Relaxed structures: Mo12Ir2PtAl

One point defect at a time was put into Mo12Ir2PtAl: Mo vacancy (next to 2 Ir, 10 Mo and 2 Pt); Ir vacancy (site 1 of 2); H interstitial. The perfect cell has 32 atoms. Its lattice was held, and the atoms relaxed.

A neutral Mo vacancy (next to 2 Ir, 10 Mo and 2 Pt) in Mo12Ir2PtAl (Pmm2), 32-atom cell, relaxed in r2SCAN:
{"group": "Fmm2", "cell": {"a": 9.918, "b": 9.934, "c": 19.904}, "sites": [["Al", "8c", 0, 0.25, 0.4993], ["Ir", "8c", 0, 0.2457, 0.7533], ["Ir", "8d", 0.2491, 0, 0.6264], ["Mo", "4a", 0, 0, 0.0646], ["Mo", "4a", 0, 0, 0.195], ["Mo", "4a", 0, 0, 0.4332], ["Mo", "4a", 0, 0, 0.5583], ["Mo", "4a", 0, 0, 0.6881], ["Mo", "4a", 0, 0, 0.8115], ["Mo", "4a", 0, 0, 0.9386], ["Mo", "16e", 0.1237, 0.2482, 0.6237], ["Mo", "16e", 0.1245, 0.247, 0.3752], ["Mo", "16e", 0.2404, 0.1254, 0.2494], ["Mo", "16e", 0.2485, 0.1258, 0.001], ["Pt", "8d", 0.2476, 0, 0.8721]]}

A neutral Mo vacancy (next to 2 Ir, 10 Mo and 2 Pt) in Mo12Ir2PtAl (Pmm2), 32-atom cell, relaxed in PBEsol:
{"group": "Fmm2", "cell": {"a": 9.867, "b": 9.88, "c": 19.792}, "sites": [["Al", "8c", 0, 0.2498, 0.4993], ["Ir", "8c", 0, 0.2471, 0.7529], ["Ir", "8d", 0.25, 0, 0.1262], ["Mo", "4a", 0, 0, 0.0646], ["Mo", "4a", 0, 0, 0.195], ["Mo", "4a", 0, 0, 0.4327], ["Mo", "4a", 0, 0, 0.5583], ["Mo", "4a", 0, 0, 0.6879], ["Mo", "4a", 0, 0, 0.8117], ["Mo", "4a", 0, 0, 0.9387], ["Mo", "16e", 0.1239, 0.2481, 0.6241], ["Mo", "16e", 0.1242, 0.2475, 0.3747], ["Mo", "16e", 0.2423, 0.1254, 0.2495], ["Mo", "16e", 0.2486, 0.1258, 0.001], ["Pt", "8d", 0.2482, 0, 0.8726]]}

A neutral Ir vacancy (site 1 of 2) in Mo12Ir2PtAl (Pmm2), 32-atom cell, relaxed in r2SCAN:
{"group": "Fmm2", "cell": {"a": 9.918, "b": 9.934, "c": 19.904}, "sites": [["Al", "4a", 0, 0, 0.2485], ["Al", "4a", 0, 0, 0.7513], ["Ir", "4a", 0, 0, 0.4993], ["Ir", "8b", 0.25, 0.25, 0.3753], ["Mo", "8c", 0, 0.2455, 0.0606], ["Mo", "8c", 0, 0.2458, 0.9388], ["Mo", "8c", 0, 0.2482, 0.6885], ["Mo", "8c", 0, 0.2484, 0.3124], ["Mo", "8d", 0.1209, 0, 0.1228], ["Mo", "8d", 0.1225, 0, 0.8772], ["Mo", "8d", 0.123, 0, 0.6253], ["Mo", "8d", 0.1246, 0, 0.3744], ["Mo", "16e", 0.2429, 0.1228, 0.9995], ["Mo", "16e", 0.2499, 0.1234, 0.7508], ["Pt", "8b", 0.25, 0.25, 0.1249]]}

A neutral Ir vacancy (site 1 of 2) in Mo12Ir2PtAl (Pmm2), 32-atom cell, relaxed in PBEsol:
{"group": "Fmm2", "cell": {"a": 9.867, "b": 9.88, "c": 19.792}, "sites": [["Al", "4a", 0, 0, 0.2486], ["Al", "4a", 0, 0, 0.7511], ["Ir", "4a", 0, 0, 0.4995], ["Ir", "8b", 0.25, 0.25, 0.3752], ["Mo", "8c", 0, 0.2458, 0.0608], ["Mo", "8c", 0, 0.2467, 0.9386], ["Mo", "8c", 0, 0.2484, 0.6883], ["Mo", "8c", 0, 0.2488, 0.3125], ["Mo", "8d", 0.1212, 0, 0.1227], ["Mo", "8d", 0.1225, 0, 0.8773], ["Mo", "8d", 0.1236, 0, 0.6249], ["Mo", "8d", 0.1249, 0, 0.3747], ["Mo", "16e", 0.2442, 0.1231, 0.9995], ["Mo", "16e", 0.2499, 0.1236, 0.7508], ["Pt", "8b", 0.25, 0.25, 0.125]]}

A neutral H interstitial in Mo12Ir2PtAl (Pmm2), 32-atom cell, relaxed in r2SCAN:
33
Lattice="-4.959 4.9669 0 -4.959 -4.9669 0 4.959 0 9.9519" pbc="T T T"
Mo -7.481 -1.24 0.031
Mo -2.525 -1.237 0.005
Mo -7.492 1.215 0.015
Mo -2.447 1.207 0.014
Ir -4.992 4.915 0.023
Ir -4.913 0.071 0.114
Mo -4.965 -2.535 1.251
Mo -4.978 2.499 1.25
Ir -2.472 -2.497 2.457
Mo -6.212 -0.039 2.515
Mo -3.721 -0.032 2.546
Mo -1.247 -0.003 2.532
Mo 1.221 0.001 2.527
Ir -2.51 2.458 2.462
Mo -4.973 -2.495 3.753
Mo -4.972 2.46 3.757
Mo -2.489 -3.755 4.963
Mo -2.487 -1.248 4.971
Al -4.972 -0.018 4.986
Al -0.008 -0.016 4.977
Mo -2.492 1.213 4.977
Mo -2.495 3.72 4.961
Mo -0.011 -2.505 6.191
Mo -0.012 2.476 6.191
Mo -6.199 -0.009 7.438
Mo -3.757 -0.005 7.448
Mo -1.234 -0.005 7.405
Mo 1.214 -0.021 7.426
Pt -2.513 -2.512 7.468
Pt -2.481 2.478 7.472
Mo 0.014 -2.537 8.734
Mo -0.018 2.446 8.735
H -0.967 -0.981 8.98

A neutral H interstitial in Mo12Ir2PtAl (Pmm2), 32-atom cell, relaxed in PBEsol:
33
Lattice="-4.9335 4.9401 0 -4.9335 -4.9401 0 4.9335 0 9.8962" pbc="T T T"
Mo -7.465 -1.241 0.04
Mo -2.5 -1.238 0.01
Ir -0.031 -0.032 0.027
Mo -7.431 1.216 0.015
Mo -2.449 1.209 0.013
Ir -4.888 0.045 0.09
Mo -4.94 -2.508 1.249
Mo -4.952 2.468 1.248
Ir -2.468 -2.483 2.458
Mo -6.176 -0.032 2.494
Mo -3.706 -0.025 2.523
Mo -1.241 -0.009 2.504
Mo 1.217 -0.003 2.502
Ir -2.487 2.445 2.464
Mo -4.947 -2.483 3.732
Mo -4.945 2.451 3.734
Mo -2.474 -3.733 4.935
Mo -2.474 -1.24 4.942
Al -0.006 -0.014 4.949
Mo -2.479 1.208 4.949
Mo -2.478 3.703 4.933
Al -4.945 -0.017 4.96
Mo -0.01 -2.488 6.159
Mo -0.009 2.462 6.162
Pt -2.492 -2.494 7.421
Mo -3.734 -0.008 7.415
Mo -1.232 0.005 7.369
Mo 1.211 -0.012 7.397
Pt -2.474 2.466 7.424
Mo -1.234 4.928 7.407
Mo 0.019 -2.536 8.676
Mo -0.018 2.442 8.682
H -0.988 -0.999 8.92
